Relaxed structures: Ba2SnTiO6

In Ba2SnTiO6, a fraction x of the Ba atoms was replaced by Sr. Every composition used one cell of 10 atoms with 2 of these sites, and the atoms and the lattice relaxed.

BaSrSnTiO6 (Pmm2), relaxed in PBE (VASP):
{"group": "Pmm2", "cell": {"a": 5.722, "b": 5.741, "c": 4.153}, "sites": [["Ba", "1b", 0, 0.5, 0.0761], ["O", "1a", 0, 0, 0.1087], ["O", "1d", 0.5, 0.5, 0.0868], ["O", "4i", 0.2468, 0.2395, 0.5955], ["Sn", "1d", 0.5, 0.5, 0.5839], ["Sr", "1c", 0.5, 0, 0.0553], ["Ti", "1a", 0, 0, 0.5462]]}

Sr2SnTiO6 (P4mm), unstable to distortion according to a learned potential, relaxed in PBE (VASP):
{"group": "P4mm", "cell": {"a": 5.672, "c": 4.105}, "sites": [["O", "1a", 0, 0, 0.1045], ["O", "1b", 0.5, 0.5, 0.0876], ["O", "4d", 0.2433, 0.2433, 0.5998], ["Sn", "1b", 0.5, 0.5, 0.5838], ["Sr", "2c", 0, 0.5, 0.058], ["Ti", "1a", 0, 0, 0.5481]]}
